MgHg2ZnSe4 (R3m)

This crystal was modelled from MgHg2ZnS4 (R3m; itself made from ZnS by substitution) by replacing S by Se.

Method
Our DFT code relaxed the cell in HSE06, with our DFT code's soft PAW datasets, plane waves to 420 eV, Gaussian smearing of 0.02 eV, and energies, forces and stresses corrected to twice the k-points along each axis by r2SCAN's change. A copy was also relaxed with r2SCAN (our DFT code) and the machine-learned potential PET-OMAD-S.

Computing times, on virtual CPUs of a shared AMD EPYC server
Method | k-points | One run
HSE06 (our DFT code) | 5×5×5 | 70 s on 4 CPUs
r2SCAN (our DFT code) | 7×7×7 | 1.9 min on 1 CPU
r2SCAN+D3(BJ)-ATM (our DFT code) | 7×7×7 | 68 s on 1 CPU
TASK (VASP) | 7×7×7 | not given
HISS (our DFT code) | 4×4×4 | 76 s on 2 CPUs
PET-OMAD-S | n/a | under 1 s on 1 CPU
One run is the wall time to compute the 8-atom cell from scratch, at fixed geometry with those k-points, plus any analysis of its bands, orbitals and charges, which differs between methods. Semilocal runs correct the energies, forces and stresses of HSE06 (our DFT code) and HISS (our DFT code) for a coarse k-mesh, and a single run's time leaves them out.

Spin-orbit coupling is left out of the properties listed below, though the crystal holds Hg.

Structure
{"space_group": "R3m (No. 160, hexagonal axes)", "abc_angstrom": [4.247, 4.247, 41.568], "angles": [90, 90, 120], "sites": [["Mg", "3a", 0, 0, 0.9993], ["Se", "3a", 0, 0, 0.0613], ["Se", "3a", 0, 0, 0.8161], ["Se", "3a", 0, 0, 0.5589], ["Se", "3a", 0, 0, 0.3134], ["Zn", "3a", 0, 0, 0.4995], ["Hg", "3a", 0, 0, 0.7521], ["Hg", "3a", 0, 0, 0.2494]]}

Stability
At 0 K, HSE06 finds no imaginary vibration at the zone centre.

Properties
Property | Method and value
Band gap (eV) | HSE06 gives 0.91, r2SCAN gives 0.45
Formation energy (eV/atom) | HSE06 gives −0.709, r2SCAN gives −0.680, PET-OMAD-S gives −0.550
Volume per atom (Å³) | HSE06 gives 27.05, r2SCAN gives 26.92, PET-OMAD-S gives 26.44
Bulk modulus (GPa) | PET-OMAD-S gives 51
Harmonic-mean electron mass (m_e) | r2SCAN gives 0.056

In HSE06 the gap is direct. PBEsol in our DFT code disagrees on the band gap, giving 0.00 eV. The hybrid HISS in our DFT code disagrees on the band gap, giving 1.31 eV.